Trigonal PbSi4 from first principles

This crystal was built from SnSi4 (R3m; itself made from Si by substitution) by replacing Sn by Pb.

PBEsol: plane-wave DFT (VASP), gave the structure
PET-OMat-S: machine-learned potential, relaxed for itself

Computing times, on virtual CPUs of a shared server
Method | k-points | One run
PBEsol (VASP) | 9×9×2 | 4.1 min on 1 CPU
r2SCAN (VASP) | 9×9×2 | 4.3 min on 2 CPUs
PET-OMat-S | n/a | under 1 s on 1 CPU
One run is the wall time to compute the 10-atom cell from scratch, at fixed geometry with those k-points, plus any analysis of its bands, orbitals and charges, which differs between methods.

The density of states is a broadened average over interpolated bands, and can be 20% or more from the value at the Fermi level itself.

data_PbSi4
_symmetry_space_group_name_H-M 'R3m'
_symmetry_Int_Tables_number 160
_cell_length_a 4.02
_cell_length_b 4.02
_cell_length_c 49.93
_cell_angle_alpha 90
_cell_angle_beta 90
_cell_angle_gamma 120
loop_
_atom_site_label
_atom_site_fract_x
_atom_site_fract_y
_atom_site_fract_z
Si1 0 0 0.0533
Si2 0 0 0.4474
Si3 0 0 0.1
Si4 0 0 0.8561
Si5 0 0 0.2502
Si6 0 0 0.9029
Si7 0 0 0.6444
Si8 0 0 0.2974
Pb1 0 0 0.6977
Pb2 0 0 0.5006

At 0 K, PET-OMat-S finds no imaginary vibration in a supercell of 40 atoms. In PBEsol it is unstable against its elements.

Property | Method and value
Formation energy (eV/atom) | PBEsol gives 0.273, PET-OMat-S gives 0.285
Volume per atom (Å³) | PBEsol gives 23.30, PET-OMat-S gives 24.03
Bulk modulus (GPa) | PET-OMat-S gives 62
Density of states at E_F (states/eV per atom) | PBEsol gives 0.15

It has no band gap in PBEsol, and the states at the Fermi level are mainly Si p and Si s.